Relaxed structures: CdZnSSe

The amount of In in CdZnSSe was varied, by putting it in place of one Zn atom (next to 4 S) in cells of 32 and 16 atoms. In each cell the atoms and the lattice relaxed.

CdZnSSe (P3m1), relaxed in PBE (VASP):
{"group": "P3m1", "cell": {"a": 4.108, "c": 13.586}, "sites": [["Cd", "1a", 0, 0, 0.2635], ["Cd", "1a", 0, 0, 0.7427], ["S", "1a", 0, 0, 0.4517], ["S", "1c", "2/3", "1/3", 0.6746], ["Se", "1a", 0, 0, 0.9398], ["Se", "1c", "2/3", "1/3", 0.1813], ["Zn", "1c", "2/3", "1/3", 0.5013], ["Zn", "1c", "2/3", "1/3", 0.9991]]}

CdZnSSe (P3m1), relaxed in r2SCAN (GPAW):
{"group": "P3m1", "cell": {"a": 4.052, "c": 13.448}, "sites": [["Cd", "1a", 0, 0, 0.2637], ["Cd", "1a", 0, 0, 0.7435], ["S", "1a", 0, 0, 0.4517], ["S", "1c", "2/3", "1/3", 0.6741], ["Se", "1a", 0, 0, 0.9401], ["Se", "1c", "2/3", "1/3", 0.1804], ["Zn", "1c", "2/3", "1/3", 0.5013], ["Zn", "1c", "2/3", "1/3", 0.9991]]}

In substituting for Zn (next to 4 S) in CdZnSSe (P3m1), 12.5% In, spin-polarized, relaxed in PBE (VASP):
{"group": "P3m1", "cell": {"a": 8.319, "c": 13.601}, "sites": [["Cd", "1c", "2/3", "1/3", 0.2668], ["Cd", "1c", "2/3", "1/3", 0.7421], ["Cd", "3d", 0.1684, 0.3368, 0.7452], ["Cd", "3d", 0.1695, 0.339, 0.2579], ["In", "1a", 0, 0, 0.4918], ["S", "1a", 0, 0, 0.684], ["S", "1c", "2/3", "1/3", 0.455], ["S", "3d", 0.0001, 0.5001, 0.6765], ["S", "3d", 0.1806, 0.3611, 0.4472], ["Se", "1a", 0, 0, 0.1844], ["Se", "1c", "2/3", "1/3", 0.9392], ["Se", "3d", 0.1667, 0.3335, 0.9423], ["Se", "3d", 0.5026, 0.0053, 0.1805], ["Zn", "1a", 0, 0, 0.0005], ["Zn", "3d", 0.0017, 0.5008, 0.5031], ["Zn", "3d", 0.5007, 0.0015, 0.9981]]}

In substituting for Zn (next to 4 S) in CdZnSSe (P3m1), 25% In, relaxed in PBE (VASP):
16
Lattice="4.1747 0 0 -2.0873 3.6154 0 0 0 27.7567" pbc="T T T"
Se 2.087 1.205 2.256
Cd 0 0 3.311
S 0 0 5.915
In 2.087 1.205 7.007
S 2.087 1.205 9.696
Cd 0 0 10.632
Se 0 0 13.31
Zn 2.087 1.205 14.085
Se 2.087 1.205 16.564
Cd 0 0 17.631
S 0 0 20.194
Zn 2.087 1.205 20.841
S 2.087 1.205 23.2
Cd 0 0 24.066
Se 0 0 26.758
Zn 2.087 1.205 27.519

In substituting for Zn (next to 4 S) in CdZnSSe (P3m1), 25% In, relaxed in r2SCAN (GPAW):
16
Lattice="4.1109 0 0 -2.0555 3.5601 0 0 0 27.5494" pbc="T T T"
Se 2.055 1.187 2.206
Cd 0 0 3.272
S 0 0 5.837
In 2.055 1.187 6.968
S 2.055 1.187 9.644
Cd 0 0 10.584
Se 0 0 13.231
Zn 2.055 1.187 13.995
Se 2.055 1.187 16.438
Cd 0 0 17.51
S 0 0 20.045
Zn 2.055 1.187 20.685
S 2.055 1.187 23.013
Cd 0 0 23.89
Se 0 0 26.547
Zn 2.055 1.187 27.303
